Tetragonal Ba3SiS5 from first principles

Ba3SiS5 was derived from Ba3SiO5 (I4/mcm) by replacing O by S.

We optimised the atoms and lattice with plane-wave r2SCAN in our DFT code, keeping the symmetry. We then ran the hybrid HSE06 (our DFT code) on the result. For comparison we relaxed it with PBEsol (our DFT code) and mBEEF (VASP).

Computing times, on virtual CPUs of a shared AMD EPYC server
Method | k-points | One run
r2SCAN (our DFT code) | 4×4×4 | 65 s on 1 CPU
PBEsol (our DFT code) | 4×4×4 | 56 s on 1 CPU
mBEEF (VASP) | 4×4×4 | not given
r2SCAN+D3(BJ) (our DFT code) | 4×4×4 | 29 s on 1 CPU
HSE06 (our DFT code) | 2×2×2 | 64 s on 1 CPU
One run is the wall time to compute the 18-atom cell from scratch, at fixed geometry with those k-points, plus any analysis of its bands, orbitals and charges, which differs between methods. Semilocal runs correct the energies, forces and stresses of HSE06 (our DFT code) for a coarse k-mesh, and a single run's time leaves them out.

The formation energy's elemental references include the S8 molecule. mBEEF is a meta-GGA that was fitted to molecules, solids and adsorption together. mBEEF typically makes a semiconductor's gap 0.5 eV too narrow. The HSE06 k-mesh is coarse, which can put its gap about 0.05 eV off.

The crystal is tetragonal (I4/mcm). Its primitive cell in extended XYZ format, in Å:
18
Lattice="-4.249 4.249 6.75 4.249 -4.249 6.75 4.249 4.249 -6.75" pbc="T T T"
S 0 0 0
S 0 0 6.75
S 1.187 5.436 4.66
S 3.062 -1.187 2.09
S 3.062 1.187 4.66
S 1.187 3.062 2.09
S -1.187 3.062 4.66
S 5.436 1.187 2.09
S 5.436 -1.187 4.66
S -1.187 5.436 2.09
Si 0 4.249 3.375
Si 4.249 0 3.375
Ba 0 0 3.375
Ba 0 0 10.125
Ba 1.414 5.663 0
Ba 2.835 -1.414 6.75
Ba 2.835 1.414 0
Ba 1.414 2.835 6.75

Si has 4 S at 2.11 Å.

At 0 K, r2SCAN finds no imaginary vibration at the zone centre.

Property | r2SCAN | HSE06 | PBEsol | mBEEF
Band gap (eV) | 2.62 | 3.20 | 2.07 | 3.07
Formation energy (eV/atom) | −2.026 | n/a | −1.797 | −1.976
Volume per atom (Å³) | 27.08 | n/a | 25.81 | 27.69
Mean static permittivity | 15.4 | n/a | 16.3 | n/a
Bulk modulus (GPa) | n/a | n/a | 45 | n/a
Harmonic-mean electron mass (m_e) | 1.271 | 1.266 | 1.287 | 1.563
Harmonic-mean hole mass (m_e) | 0.68 | 0.65 | 0.62 | 0.76

In r2SCAN the gap is direct; the valence edge is mainly S p; the conduction edge is mainly Ba d.